Relaxed structures: Pd8Te

Films of Pd8Te were cut with (100) or (110) faces. Each has the bulk's composition, and bare surfaces. The in-plane lattice was held at the bulk's, and all atoms relaxed.

The (100) surface of Pd8Te (I4/mmm), 8.3 Å film, relaxed in r2SCAN:
18
Lattice="8.3179 0 0 0 4.0518 0 0 0 19.9279" pbc="T T F"
Pd 2.739 0 6.559
Pd 5.579 0 6.559
Pd 0 0 6.82
Te 4.159 2.026 7.626
Pd 1.362 2.026 7.911
Pd 6.956 2.026 7.911
Pd 2.722 0 9.265
Pd 5.596 0 9.265
Pd 0 0 9.502
Pd 4.159 2.026 10.426
Pd 1.437 2.026 10.663
Pd 6.881 2.026 10.663
Pd 2.797 0 12.017
Pd 5.521 0 12.017
Te 0 0 12.302
Pd 4.159 2.026 13.108
Pd 1.42 2.026 13.369
Pd 6.898 2.026 13.369

The (100) surface of Pd8Te (I4/mmm), 8.3 Å film, relaxed in PBEsol:
18
Lattice="8.2751 0 0 0 3.9903 0 0 0 19.9279" pbc="T T F"
Pd 2.723 0 6.585
Pd 5.552 0 6.585
Pd 0 0 6.796
Te 4.138 1.995 7.685
Pd 1.348 1.995 7.927
Pd 6.927 1.995 7.927
Pd 2.716 0 9.27
Pd 5.559 0 9.27
Pd 0 0 9.463
Pd 4.138 1.995 10.465
Pd 1.422 1.995 10.658
Pd 6.854 1.995 10.658
Pd 2.789 0 12.001
Pd 5.486 0 12.001
Te 0 0 12.243
Pd 4.138 1.995 13.132
Pd 1.415 1.995 13.343
Pd 6.86 1.995 13.343

The (110) surface of Pd8Te (I4/mmm), 11.7 Å film, relaxed in r2SCAN:
18
Lattice="6.2208 -0.0193 0 -1.3077 3.835 0 0 0 22.7976" pbc="T T F"
Pd 0 0 6.503
Pd 3.709 1.265 6.556
Pd 1.204 2.551 6.556
Te -0.654 1.918 8.386
Pd 1.879 0.641 8.49
Pd 3.034 3.175 8.49
Pd 0 0 10.434
Pd 3.712 1.266 10.436
Pd 1.201 2.55 10.436
Pd 1.855 0.633 12.361
Pd -0.654 1.918 12.363
Pd 3.058 3.183 12.361
Pd 3.688 1.257 14.308
Pd 1.225 2.558 14.308
Te 0 0 14.412
Pd 1.858 0.634 16.242
Pd 3.055 3.182 16.242
Pd -0.654 1.918 16.295

The (110) surface of Pd8Te (I4/mmm), 11.7 Å film, relaxed in PBEsol:
18
Lattice="6.1821 0.0001 0 -1.2878 3.7768 0 0 0 22.7976" pbc="T T F"
Pd 0 0 6.535
Pd 3.682 1.256 6.586
Pd 1.212 2.521 6.586
Te -0.644 1.888 8.41
Pd 1.872 0.638 8.507
Pd 3.022 3.139 8.507
Pd 0 0 10.437
Pd 3.692 1.259 10.444
Pd 1.202 2.518 10.444
Pd 1.846 0.629 12.354
Pd -0.644 1.888 12.361
Pd 3.049 3.147 12.354
Pd 3.666 1.25 14.291
Pd 1.228 2.527 14.291
Te 0 0 14.387
Pd 1.856 0.633 16.212
Pd 3.038 3.144 16.212
Pd -0.644 1.888 16.263
